CsNaPtH2 (R3m)

This crystal was modelled from CsRbPtH2 (R3m) by replacing Rb by Na.

How was it computed?
We optimised the atoms and lattice with plane-wave HSE06 in VASP, keeping the symmetry. For comparison we relaxed it with r2SCAN (VASP) and the machine-learned potential SevenNet-l3i5.

Computing times, on virtual CPUs of a shared Intel Xeon server
Method | k-points | One run
HSE06 (VASP) | 5×5×5 | not given
r2SCAN (VASP) | 6×6×6 | not given
MS2 (GPAW) | 6×6×6 | 4.4 min on 2 CPUs
RS-DDH (VASP) | 3×3×3 | not given
SevenNet-l3i5 | n/a | under 1 s on 1 CPU
One run is the wall time to compute the 5-atom cell from scratch, at fixed geometry with those k-points, plus any analysis of its bands, orbitals and charges, which differs between methods. One run of RS-DDH (VASP) leaves out the run for its permittivity. Semilocal runs correct the energies, forces and stresses of HSE06 (VASP) for a coarse k-mesh, and a single run's time leaves them out.

A machine-learned potential finds that this structure, once disturbed, distorts and gains at least 21 meV per atom. Spin-orbit coupling is left out of the properties listed below, though the crystal holds Pt.

Where are the atoms?
The crystal is trigonal (R3m). Its primitive cell in POSCAR format:
CsNaPtH2
1.0
-2.444 4.2331 0
2.444 4.2331 0
-2.444 -1.411 -6.8362
H Na Cs Pt
2 1 1 1
Direct
0.3236 0.3529 0.0293
0.1622 0.6757 0.5135
0.5359 0.9281 0.3922
0.0154 0.9692 0.9538
0.2425 0.5151 0.2726

Cs has 4 H at 2.87 to 3.01 Å.

What is known of its stability?
At 0 K, PBEsol in the program Quantum ESPRESSO finds a vibration that is very soft or unstable.

What does the calculation predict?
Property | HSE06 | r2SCAN | SevenNet-l3i5
Band gap (eV) | 2.67 | 2.11 | n/a
Formation energy (eV/atom) | −0.298 | −0.290 | −0.243
Volume per atom (Å³) | 28.29 | 27.77 | 27.76
Harmonic-mean electron mass (m_e) | n/a | 0.663 | n/a
Highest TO phonon at Γ (cm⁻¹) | n/a | n/a | 2527

In HSE06 the gap is direct. LDA in the program GPAW disagrees on the volume per atom, giving 25.18 Å³. The hybrid RS-DDH in the program VASP disagrees on the band gap, giving 3.50 eV. TM in the program VASP has no result, as its relaxation didn't settle in 14 steps.